Crystal record: Sc4AlGaN6 (C2)

This crystal was modelled from Sc2InN3 (C2/m; itself made from ScN by substitution) by replacing 50% of the In by Al in an ordered pattern, then replacing In by Ga.

Method
The geometry is from PBE (420 eV cutoff) under symmetry constraints. Single-point runs followed with the hybrid HSE03. Values from the machine-learned potential PET-OMAD-S follow a separate relaxation.

Computing times, on virtual CPUs of a shared Intel Xeon (Granite Rapids) server
Method | k-points | One run
PBE | 6×6×5 | 1.7 min on 1 CPU
r2SCAN | 6×6×5 | 60 s on 1 CPU
HSE03 | 4×4×3 | 2.8 min on 2 CPUs
PET-OMAD-S | n/a | under 1 s on 1 CPU
One run is the wall time to compute the 12-atom cell from scratch, at fixed geometry with those k-points, plus any analysis of its bands, orbitals and charges, which differs between methods.

Structure
data_Sc4AlGaN6
_symmetry_space_group_name_H-M 'C2'
_symmetry_Int_Tables_number 5
_cell_length_a 5.42
_cell_length_b 9.379
_cell_length_c 5.385
_cell_angle_alpha 90
_cell_angle_beta 109.69
_cell_angle_gamma 90
loop_
_atom_site_label
_atom_site_fract_x
_atom_site_fract_y
_atom_site_fract_z
N1 0.2569 0.8319 0.2416
N2 0.2402 0.4956 0.2414
N3 0.2445 0.172 0.2438
Sc1 0 0.5003 0.5
Sc2 0 0.8328 0.5
Sc3 0 0.9999 0
Sc4 0 0.1676 0.5
Al1 0 0.334 0
Ga1 0 0.6664 0

Sc has 6 N at 2.19 to 2.28 Å; Al has 6 N at 2.13 to 2.15 Å; Ga has 6 N at 2.19 to 2.21 Å.

Stability
At 0 K, PBE finds no imaginary vibration at the zone centre.

Properties
Band gap (eV): PBE gives 0.78, HSE03 gives 1.69
Formation energy (eV/atom): PBE gives −1.386, PET-OMAD-S gives −1.594
Volume per atom (Å³): PBE gives 10.74, PET-OMAD-S gives 10.42
Mean static permittivity: PBE gives 51.0
Bulk modulus (GPa): PBE gives 203, PET-OMAD-S gives 213
Harmonic-mean hole mass (m_e): PBE gives 0.47

In PBE the gap is indirect; the valence edge is mainly N p; the conduction edge is mainly Sc d.